Relaxed structures: Sc5In2N7

One point defect at a time was put into Sc5In2N7: In-on-N antisite (site 2 of 4); Sc vacancy (site 1 of 3); In vacancy. The perfect cell has 28 atoms. Its lattice was held, and the atoms relaxed.

Sc5In2N7 (C2/m), relaxed in PBEsol (VASP):
{"group": "C2/m", "cell": {"a": 13.968, "b": 3.212, "c": 7.801, "beta": 111.92}, "sites": [["In", "4i", 0.1415, 0, 0.4256], ["N", "2c", 0, 0, 0.5], ["N", "4i", 0.0675, 0.5, 0.2036], ["N", "4i", 0.1431, 0, 0.9272], ["N", "4i", 0.215, 0.5, 0.6528], ["Sc", "2a", 0, 0, 0], ["Sc", "4i", 0.0721, 0.5, 0.7153], ["Sc", "4i", 0.214, 0.5, 0.1415]]}

A neutral In-on-N antisite (site 2 of 4) in Sc5In2N7 (C2/m), 28-atom cell, relaxed in PBEsol (VASP):
28
Lattice="0 -6.4242 0 6.9841 -1.6061 0.0136 -2.9265 3.2121 7.2317" pbc="T T T"
Sc 0.042 -3.355 0.211
Sc 0.047 -6.275 0.257
N 4.774 -4.834 0.561
N 4.767 -1.598 0.565
Sc 2.555 -1.572 0.943
Sc 2.607 -4.857 0.986
N 0.367 -1.597 1.502
N 0.39 -4.804 1.624
Sc 5.172 -3.192 2.011
Sc 5.078 -6.442 2.104
N 2.932 -3.186 2.431
N 2.944 -0.008 2.438
In 0.685 -3.147 3.098
In 0.768 -0.047 3.149
N 5.506 -4.826 3.626
N -1.437 -0.01 3.596
In 3.274 -4.67 3.908
In 3.292 -1.736 3.971
N 1.151 -4.807 4.7
N 1.049 -1.65 4.733
Sc -0.813 1.655 5.064
Sc -1.173 -1.627 5.188
In 3.715 0.049 5.716
N 3.712 -3.234 5.815
Sc 1.547 -3.209 6.263
Sc 1.243 -0.072 6.3
N -0.691 -3.198 6.708
N -0.754 -0.021 6.72

A neutral Sc vacancy (site 1 of 3) in Sc5In2N7 (C2/m), 28-atom cell, spin-polarized, relaxed in PBEsol (VASP):
{"group": "P-1", "cell": {"a": 6.424, "b": 7.166, "c": 8.437, "alpha": 104.54, "beta": 112.38, "gamma": 102.95}, "sites": [["In", "2i", 0.2103, 0.7113, 0.5631], ["In", "2i", 0.2765, 0.2754, 0.4141], ["N", "2i", 0.0386, 0.3026, 0.9226], ["N", "2i", 0.1242, 0.8572, 0.7837], ["N", "2i", 0.1857, 0.4263, 0.6524], ["N", "2i", 0.2497, 0.0016, 0.4951], ["N", "2i", 0.3172, 0.5678, 0.3449], ["N", "2i", 0.412, 0.1444, 0.2163], ["N", "2i", 0.4662, 0.717, 0.0725], ["Sc", "1d", 0.5, 0, 0], ["Sc", "2i", 0.0711, 0.5822, 0.8617], ["Sc", "2i", 0.1415, 0.1428, 0.721], ["Sc", "2i", 0.3509, 0.861, 0.2795], ["Sc", "2i", 0.4219, 0.422, 0.1394]]}

A neutral In vacancy in Sc5In2N7 (C2/m), 28-atom cell, spin-polarized, relaxed in PBEsol (VASP):
27
Lattice="0 -6.4242 0 6.9841 -1.6061 0.0136 -2.9265 3.2121 7.2317" pbc="T T T"
Sc 0.035 -0.003 0.039
N 4.785 -4.806 0.542
N 4.794 -1.617 0.561
Sc 2.551 -4.847 1.08
Sc 2.534 -1.574 1.082
N 0.346 -4.759 1.388
N 0.328 -1.661 1.397
Sc 5.231 -6.454 2.094
Sc 5.212 -3.186 2.085
N 2.94 -3.216 2.524
N 3.07 0.005 2.462
In 0.717 -3.207 3.084
N -1.462 -3.21 3.619
N 5.445 -1.611 3.65
In 3.239 -4.857 4.125
In 3.237 -1.563 4.117
N 1.085 -4.761 4.826
N 1.093 -1.667 4.82
Sc -1.049 -1.583 5.135
Sc -1.034 1.581 5.134
N 3.713 -3.232 5.761
N 3.696 0.017 5.753
Sc 1.459 0.002 6.184
Sc 1.485 -3.216 6.263
N -0.722 -3.216 6.741
N -0.715 0.001 6.693
Sc 4.062 -1.603 7.194
